LaBiRu2O6 (R32)

LaBiRu2O6 was modelled from LaBiFe2O6 (R32; itself made from LaAlO3 by substitution) by replacing Fe by Ru.

Structure relaxed by PBEsol in the program GPAW. Also run on that structure: LDA (VASP). Relaxed separately: the machine-learned potential MACE-MPA-0.

Computing times, on virtual CPUs of a shared server
Method | k-points | One run
PBEsol (GPAW) | 7×7×7 | 3.7 min on 8 CPUs
LDA (VASP) | 7×7×7 | not given
MACE-MPA-0 | n/a | under 1 s on 1 CPU
One run is the wall time to compute the 10-atom cell from scratch, at fixed geometry with those k-points, plus any analysis of its bands, orbitals and charges, which differs between methods.

A machine-learned potential finds that this structure, once disturbed, distorts and gains at least 9 meV per atom. The density of states is a broadened average over interpolated bands, and can be 20% or more from the value at the Fermi level itself. PBEsol often misses the gap of magnetic compounds like this one. Bulk LaBiRu2O6 was computed with parallel spins. At its relaxed geometry under PBEsol, one antiparallel start ends about 35 meV per magnetic atom higher, and no other order was tried.

The crystal is trigonal, R32 (No. 155, hexagonal axes), with a = 5.730 Å, c = 12.654 Å. Its sites are O 9d (0, 0.4101, 0), 9e (0, 0.5937, 1/2); Ru 6c (0, 0, 0.2513); La 3a (0, 0, 0); Bi 3b (0, 0, 1/2).

At 0 K, MACE-MPA-0 finds it unstable, with imaginary vibration at the zone centre (down to 116i cm⁻¹).

Method | Formation energy (eV/atom) | Spin moment per atom (μB) | Volume per atom (Å³) | Density of states at E_F (states/eV per atom)
PBEsol | −1.579 | 0.20 | 11.99 | 0.55
MACE-MPA-0 | n/a | n/a | 12.55 | n/a
LDA | n/a | 0.16 | n/a | 0.72

It has no band gap in PBEsol, and the states at the Fermi level are mainly Ru d.